Relaxed structures: Sc12TiIn3

One point defect at a time was put into Sc12TiIn3: Ti-on-Sc antisite (site 3 of 5); Sc-on-In antisite (site 2 of 2); O interstitial. The perfect cell has 32 atoms. Its lattice was held, and the atoms relaxed.

Sc12TiIn3 (P4/mmm), relaxed in r2SCAN:
{"group": "P4/mmm", "cell": {"a": 4.495, "c": 18.255}, "sites": [["In", "1d", 0.5, 0.5, 0.5], ["In", "2h", 0.5, 0.5, 0.2507], ["Sc", "1a", 0, 0, 0], ["Sc", "1b", 0, 0, 0.5], ["Sc", "2g", 0, 0, 0.2509], ["Sc", "4i", 0, 0.5, 0.1213], ["Sc", "4i", 0, 0.5, 0.3753], ["Ti", "1c", 0.5, 0.5, 0]]}

Sc12TiIn3 (P4/mmm), relaxed in PBEsol:
{"group": "P4/mmm", "cell": {"a": 4.438, "c": 17.928}, "sites": [["In", "1d", 0.5, 0.5, 0.5], ["In", "2h", 0.5, 0.5, 0.2501], ["Sc", "1a", 0, 0, 0], ["Sc", "1b", 0, 0, 0.5], ["Sc", "2g", 0, 0, 0.2503], ["Sc", "4i", 0, 0.5, 0.121], ["Sc", "4i", 0, 0.5, 0.3749], ["Ti", "1c", 0.5, 0.5, 0]]}

Sc12TiIn3 (P4/mmm), relaxed in r2SCAN+rVV10:
{"group": "P4/mmm", "cell": {"a": 4.479, "c": 18.193}, "sites": [["In", "1d", 0.5, 0.5, 0.5], ["In", "2h", 0.5, 0.5, 0.2507], ["Sc", "1a", 0, 0, 0], ["Sc", "1b", 0, 0, 0.5], ["Sc", "2g", 0, 0, 0.251], ["Sc", "4i", 0, 0.5, 0.1215], ["Sc", "4i", 0, 0.5, 0.3754], ["Ti", "1c", 0.5, 0.5, 0]]}

A neutral Ti-on-Sc antisite (site 3 of 5) in Sc12TiIn3 (P4/mmm), 32-atom cell, relaxed in r2SCAN:
{"group": "I4mm", "cell": {"a": 6.357, "c": 36.51}, "sites": [["In", "4b", 0, 0.5, 0.125], ["In", "4b", 0, 0.5, 0.249], ["In", "4b", 0, 0.5, 0.3745], ["Sc", "2a", 0, 0, 0.2498], ["Sc", "2a", 0, 0, 0.3742], ["Sc", "2a", 0, 0, 0.5017], ["Sc", "2a", 0, 0, 0.6258], ["Sc", "2a", 0, 0, 0.7483], ["Sc", "2a", 0, 0, 0.8748], ["Sc", "2a", 0, 0, 0.9999], ["Sc", "8c", 0.2449, 0.2449, 0.1852], ["Sc", "8c", 0.2453, 0.2453, 0.063], ["Sc", "8c", 0.2489, 0.2489, 0.44], ["Sc", "8c", 0.2491, 0.2491, 0.8118], ["Ti", "2a", 0, 0, 0.1264], ["Ti", "4b", 0, 0.5, 0.0011]]}

A neutral Ti-on-Sc antisite (site 3 of 5) in Sc12TiIn3 (P4/mmm), 32-atom cell, relaxed in PBEsol:
{"group": "I4mm", "cell": {"a": 6.276, "c": 35.856}, "sites": [["In", "4b", 0, 0.5, 0.1247], ["In", "4b", 0, 0.5, 0.249], ["In", "4b", 0, 0.5, 0.3749], ["Sc", "2a", 0, 0, 0], ["Sc", "2a", 0, 0, 0.2496], ["Sc", "2a", 0, 0, 0.3747], ["Sc", "2a", 0, 0, 0.5015], ["Sc", "2a", 0, 0, 0.6253], ["Sc", "2a", 0, 0, 0.7485], ["Sc", "2a", 0, 0, 0.875], ["Sc", "8c", 0.2455, 0.2455, 0.1851], ["Sc", "8c", 0.2458, 0.2458, 0.0626], ["Sc", "8c", 0.2492, 0.2492, 0.4402], ["Sc", "8c", 0.2495, 0.2495, 0.812], ["Ti", "2a", 0, 0, 0.126], ["Ti", "4b", 0, 0.5, 0.0011]]}

A neutral Ti-on-Sc antisite (site 3 of 5) in Sc12TiIn3 (P4/mmm), 32-atom cell, relaxed in r2SCAN+rVV10:
{"group": "I4mm", "cell": {"a": 6.334, "c": 36.385}, "sites": [["In", "4b", 0, 0.5, 0.125], ["In", "4b", 0, 0.5, 0.249], ["In", "4b", 0, 0.5, 0.3745], ["Sc", "2a", 0, 0, 0.2498], ["Sc", "2a", 0, 0, 0.3742], ["Sc", "2a", 0, 0, 0.5017], ["Sc", "2a", 0, 0, 0.6258], ["Sc", "2a", 0, 0, 0.7482], ["Sc", "2a", 0, 0, 0.8748], ["Sc", "2a", 0, 0, 0.9999], ["Sc", "8c", 0.2449, 0.2449, 0.1852], ["Sc", "8c", 0.2453, 0.2453, 0.0631], ["Sc", "8c", 0.2489, 0.2489, 0.4399], ["Sc", "8c", 0.249, 0.249, 0.8118], ["Ti", "2a", 0, 0, 0.1264], ["Ti", "4b", 0, 0.5, 0.0011]]}

A neutral Sc-on-In antisite (site 2 of 2) in Sc12TiIn3 (P4/mmm), 32-atom cell, relaxed in r2SCAN:
{"group": "I4mm", "cell": {"a": 6.357, "c": 36.51}, "sites": [["In", "2a", 0, 0, 0.251], ["In", "2a", 0, 0, 0.3749], ["In", "2a", 0, 0, 0.6259], ["In", "2a", 0, 0, 0.7508], ["In", "2a", 0, 0, 0.8748], ["Sc", "2a", 0, 0, 0.124], ["Sc", "4b", 0, 0.5, 0.1261], ["Sc", "4b", 0, 0.5, 0.2514], ["Sc", "4b", 0, 0.5, 0.3745], ["Sc", "4b", 0, 0.5, 0.4982], ["Sc", "8c", 0.2464, 0.2464, 0.1885], ["Sc", "8c", 0.2498, 0.2498, 0.5595], ["Sc", "8c", 0.2499, 0.2499, 0.439], ["Sc", "8c", 0.25, 0.25, 0.8129], ["Ti", "2a", 0, 0, 0.4989], ["Ti", "2a", 0, 0, 0.9997]]}

A neutral Sc-on-In antisite (site 2 of 2) in Sc12TiIn3 (P4/mmm), 32-atom cell, relaxed in PBEsol:
{"group": "I4mm", "cell": {"a": 6.276, "c": 35.856}, "sites": [["In", "2a", 0, 0, 0.251], ["In", "2a", 0, 0, 0.3752], ["In", "2a", 0, 0, 0.6256], ["In", "2a", 0, 0, 0.7506], ["In", "2a", 0, 0, 0.8751], ["Sc", "2a", 0, 0, 0.1235], ["Sc", "4b", 0, 0.5, 0.1257], ["Sc", "4b", 0, 0.5, 0.251], ["Sc", "4b", 0, 0.5, 0.3749], ["Sc", "4b", 0, 0.5, 0.4986], ["Sc", "8c", 0.2466, 0.2466, 0.1881], ["Sc", "8c", 0.2499, 0.2499, 0.313], ["Sc", "8c", 0.2499, 0.2499, 0.4393], ["Sc", "8c", 0.25, 0.25, 0.0595], ["Ti", "2a", 0, 0, 0.0002], ["Ti", "2a", 0, 0, 0.4991]]}

A neutral Sc-on-In antisite (site 2 of 2) in Sc12TiIn3 (P4/mmm), 32-atom cell, relaxed in r2SCAN+rVV10:
{"group": "I4mm", "cell": {"a": 6.334, "c": 36.385}, "sites": [["In", "2a", 0, 0, 0.2511], ["In", "2a", 0, 0, 0.3749], ["In", "2a", 0, 0, 0.6259], ["In", "2a", 0, 0, 0.7508], ["In", "2a", 0, 0, 0.8748], ["Sc", "2a", 0, 0, 0.124], ["Sc", "4b", 0, 0.5, 0.1262], ["Sc", "4b", 0, 0.5, 0.2514], ["Sc", "4b", 0, 0.5, 0.3745], ["Sc", "4b", 0, 0.5, 0.4982], ["Sc", "8c", 0.2465, 0.2465, 0.1885], ["Sc", "8c", 0.2497, 0.2497, 0.5596], ["Sc", "8c", 0.2499, 0.2499, 0.4389], ["Sc", "8c", 0.25, 0.25, 0.8129], ["Ti", "2a", 0, 0, 0.4989], ["Ti", "2a", 0, 0, 0.9997]]}

A neutral O interstitial in Sc12TiIn3 (P4/mmm), 32-atom cell, relaxed in r2SCAN:
{"group": "I4mm", "cell": {"a": 6.357, "c": 36.51}, "sites": [["In", "4b", 0, 0.5, 0.1253], ["In", "4b", 0, 0.5, 0.2498], ["In", "4b", 0, 0.5, 0.3745], ["O", "2a", 0, 0, 0.0663], ["Sc", "2a", 0, 0, 0.0032], ["Sc", "2a", 0, 0, 0.1249], ["Sc", "2a", 0, 0, 0.2496], ["Sc", "2a", 0, 0, 0.3747], ["Sc", "2a", 0, 0, 0.499], ["Sc", "2a", 0, 0, 0.6249], ["Sc", "2a", 0, 0, 0.7499], ["Sc", "2a", 0, 0, 0.8742], ["Sc", "8c", 0.2477, 0.2477, 0.0607], ["Sc", "8c", 0.2488, 0.2488, 0.9393], ["Sc", "8c", 0.2493, 0.2493, 0.6874], ["Sc", "8c", 0.2497, 0.2497, 0.3121], ["Ti", "4b", 0, 0.5, 0.4995]]}

A neutral O interstitial in Sc12TiIn3 (P4/mmm), 32-atom cell, relaxed in PBEsol:
{"group": "I4mm", "cell": {"a": 6.276, "c": 35.856}, "sites": [["In", "4b", 0, 0.5, 0.125], ["In", "4b", 0, 0.5, 0.25], ["In", "4b", 0, 0.5, 0.3748], ["O", "2a", 0, 0, 0.0655], ["Sc", "2a", 0, 0, 0.0024], ["Sc", "2a", 0, 0, 0.125], ["Sc", "2a", 0, 0, 0.2498], ["Sc", "2a", 0, 0, 0.375], ["Sc", "2a", 0, 0, 0.4989], ["Sc", "2a", 0, 0, 0.6247], ["Sc", "2a", 0, 0, 0.7501], ["Sc", "2a", 0, 0, 0.8745], ["Sc", "8c", 0.2481, 0.2481, 0.0605], ["Sc", "8c", 0.2489, 0.2489, 0.9393], ["Sc", "8c", 0.249, 0.249, 0.6876], ["Sc", "8c", 0.2497, 0.2497, 0.3125], ["Ti", "4b", 0, 0.5, 0.4989]]}

A neutral O interstitial in Sc12TiIn3 (P4/mmm), 32-atom cell, relaxed in r2SCAN+rVV10:
{"group": "I4mm", "cell": {"a": 6.334, "c": 36.385}, "sites": [["In", "4b", 0, 0.5, 0.1253], ["In", "4b", 0, 0.5, 0.2498], ["In", "4b", 0, 0.5, 0.3745], ["O", "2a", 0, 0, 0.0663], ["Sc", "2a", 0, 0, 0.0031], ["Sc", "2a", 0, 0, 0.1251], ["Sc", "2a", 0, 0, 0.2496], ["Sc", "2a", 0, 0, 0.3747], ["Sc", "2a", 0, 0, 0.4989], ["Sc", "2a", 0, 0, 0.625], ["Sc", "2a", 0, 0, 0.7499], ["Sc", "2a", 0, 0, 0.8742], ["Sc", "8c", 0.2479, 0.2479, 0.0608], ["Sc", "8c", 0.2488, 0.2488, 0.9392], ["Sc", "8c", 0.2493, 0.2493, 0.6874], ["Sc", "8c", 0.2497, 0.2497, 0.3121], ["Ti", "4b", 0, 0.5, 0.4994]]}
